Relaxed structures: Ni4ZnO5

Films of Ni4ZnO5 with (100) faces were cut to different thicknesses. Each has the bulk's composition, and bare surfaces. Indices refer to the conventional cell of the ordered crystal (C2/m). On the cubic axes of the simpler crystal in which Ni and Zn aren't told apart, (100) is of the type {211}. The in-plane lattice was held at the bulk's, and all atoms relaxed.

Ni4ZnO5 (C2/m), spin-polarized, not the ground state, relaxed in PBEsol:
{"group": "C2/m", "cell": {"a": 9.747, "b": 2.939, "c": 7.21, "beta": 118.94}, "sites": [["Ni", "4i", 0.1002, 0.5, 0.4031], ["Ni", "4i", 0.1994, 0, 0.798], ["O", "2c", 0, 0, 0.5], ["O", "4i", 0.1027, 0.5, 0.8978], ["O", "4i", 0.2019, 0, 0.3048], ["Zn", "2a", 0, 0, 0]]}

The (100) surface of Ni4ZnO5 (C2/m), 4.3 Å film, spin-polarized, not the ground state, relaxed in PBEsol:
10
Lattice="7.2099 0 0 0 2.9384 0 0 0 16.4433" pbc="T T F"
O 0.409 0 5.828
Ni 0.095 1.469 6.657
O 3.719 1.469 6.973
Ni 4.66 0 7.588
Zn 2.367 1.469 8.222
O 5.972 1.469 8.222
Ni 0.073 0 8.855
O 1.014 1.469 9.47
Ni 4.638 1.469 9.786
O 4.324 0 10.615

The (100) surface of Ni4ZnO5 (C2/m), 4.3 Å film, spin-polarized, not the ground state, relaxed in r2SCAN (doubtful):
10
Lattice="7.2743 0 0 0 2.9719 0 0 0 16.4433" pbc="T T F"
O 0.146 0 5.778
Ni 0.043 1.486 6.655
O 3.693 1.486 7.003
Ni 4.746 0 7.568
Zn 2.388 1.486 8.222
O 6.025 1.486 8.222
Ni 0.029 0 8.875
O 1.083 1.486 9.44
Ni 4.733 1.486 9.788
O 4.629 0 10.665

The (100) surface of Ni4ZnO5 (C2/m), 8.5 Å film, spin-polarized, not the ground state, relaxed in PBEsol:
20
Lattice="7.2099 0 0 0 2.9384 0 0 0 20.7048" pbc="T T F"
O 3.778 1.469 6.212
Ni 4.66 0 6.951
Ni 7.072 1.469 7.415
O 1.175 0 7.487
Zn 2.613 1.469 7.797
O 5.345 1.469 7.925
Ni 0.327 0 9.215
O 3.316 0 9.274
Ni 4.675 1.469 9.735
O 5.954 0 10.267
O 1.146 1.469 10.438
Ni 2.425 0 10.97
O 3.784 1.469 11.431
Ni 6.773 1.469 11.49
O 1.755 0 12.78
Zn 4.487 0 12.908
O 5.925 1.469 13.218
Ni 0.028 0 13.29
Ni 2.44 1.469 13.754
O 3.322 0 14.493

The (100) surface of Ni4ZnO5 (C2/m), 12.8 Å film, spin-polarized, not the ground state, relaxed in PBEsol (doubtful):
30
Lattice="7.2099 0 0 0 2.9384 0 0 0 24.9663" pbc="T T F"
O 3.764 1.469 6.299
Ni 4.704 0 6.975
Ni 7.048 1.469 7.25
O 1.111 0 7.528
Zn 2.602 1.469 7.895
O 5.401 1.469 7.943
Ni 0.14 0 9.169
O 3.395 0 9.279
Ni 4.687 1.469 9.832
O 1.143 1.469 10.097
O 5.988 0 10.577
Ni 2.294 0 10.825
Ni 7.09 1.469 11.618
O 3.552 1.469 11.676
O 1.128 0 12.483
Zn 4.733 0 12.483
Ni 2.376 1.469 13.349
O 5.915 1.469 13.291
Ni 7.173 0 14.141
O 3.479 0 14.39
O 1.114 1.469 14.869
Ni 4.78 1.469 15.134
O 6.072 0 15.687
Ni 2.116 0 15.797
O 4.066 1.469 17.023
Zn 6.865 1.469 17.071
O 1.146 0 17.438
Ni 2.419 1.469 17.716
Ni 4.763 0 17.992
O 5.702 1.469 18.667

The (100) surface of Ni4ZnO5 (C2/m), 12.8 Å film, spin-polarized, not the ground state, relaxed in r2SCAN (doubtful):
30
Lattice="7.2743 0 0 0 2.9719 0 0 0 24.9663" pbc="T T F"
O 4.173 1.486 6.554
Ni 0.078 1.486 6.72
Ni 5.117 0 7.225
O 1.197 0 7.342
Zn 2.687 1.486 7.894
O 6.038 1.486 8.12
Ni 0.071 0 9.122
O 3.542 0 9.121
Ni 4.766 1.486 9.899
O 1.096 1.486 9.972
O 6.006 0 10.699
Ni 2.368 0 10.756
O 3.568 1.486 11.618
Ni 7.212 1.486 11.632
O 1.138 0 12.483
Zn 4.776 0 12.483
Ni 2.34 1.486 13.334
O 5.984 1.486 13.348
Ni 7.183 0 14.211
O 3.545 0 14.267
O 1.181 1.486 14.995
Ni 4.786 1.486 15.067
Ni 2.206 0 15.844
O 6.009 0 15.845
O 3.513 1.486 16.846
Zn 6.864 1.486 17.072
O 1.08 0 17.624
Ni 4.434 0 17.742
Ni 2.198 1.486 18.246
O 5.378 1.486 18.412
